Crystal record: Sr2ZrTiO6 (C2/m)

The starting structure is that of SrZrO3 (Imma), with 1/2 of the Zr replaced by Ti in one ordered arrangement.

Method
Structure relaxed by r2SCAN in our DFT code. Relaxed separately: the hybrid HSE06 (our DFT code) and PBEsol (our DFT code).

Computing times, on virtual CPUs of a shared AMD EPYC server
Method | k-points | One run
r2SCAN (our DFT code) | 8×8×8 | 90 s on 1 CPU
PBEsol (our DFT code) | 8×8×8 | 67 s on 1 CPU
r2SCAN (our DFT code, second run) | 8×8×8 | 72 s on 1 CPU
DSH (our DFT code) | 4×4×4 | 87 s on 1 CPU
HSE06 (our DFT code) | 8×8×8 | 67 s on 8 CPUs
RPA@r2SCAN (VASP) | n/a | not given
One run is the wall time to compute the 10-atom cell from scratch, at fixed geometry with those k-points, plus any analysis of its bands, orbitals and charges, which differs between methods. One run of DSH (our DFT code) leaves out the run for its permittivity. The RPA's time for a cell covers about twenty starts of its program, on the primitive cell and several k-meshes, which count as one run.

Properties
Property | r2SCAN | HSE06 | PBEsol
Band gap (eV) | 3.08 | 4.20 | 2.66
Formation energy (eV/atom) | −3.514 | −3.338 | −3.306
Volume per atom (Å³) | 12.91 | 12.81 | 12.72
Bulk modulus (GPa) | 173 | n/a | 170
Harmonic-mean electron mass (m_e) | n/a | 0.676 | 0.703
Shear modulus (GPa) | 67 | n/a | 65

In r2SCAN the valence edge is mainly O p; the conduction edge is mainly Ti d and Zr d. The hybrid DSH in our DFT code disagrees on the band gap, giving 5.37 eV.

Experiment
A sample of this composition has been made, with a cell that fits Pm-3m (Rendón-Angeles et al., 2026).

Stability
At 0 K, PBEsol finds no imaginary vibration at the zone centre, though the machine-learned potential SevenNet-0 finds it unstable, with imaginary vibration in a supercell of 80 atoms (down to 55i cm⁻¹). The RPA's numerical error is about 5 meV per atom in a crystal with a clear gap and 15 in one without, or at times three times that, so it doesn't resolve smaller differences. In RPA@r2SCAN (VASP), at the r2SCAN geometry, this crystal's formation energy from the elements is −3.481 eV/atom.

Structure
Monoclinic, C2/m (No. 12), with a = 9.801 Å, b = 5.670 Å, c = 5.700 Å, β = 125.4°
O 4i (0.242, 0, 0.302), 8j (0.469, 0.257, 0.211)
Ti 2a (0, 0, 0)
Sr 4i (0.749, 0, 0.245)
Zr 2d (0, 1/2, 1/2)

Zr has 6 O at 2.08 to 2.09 Å; Ti has 6 O at 1.97 Å.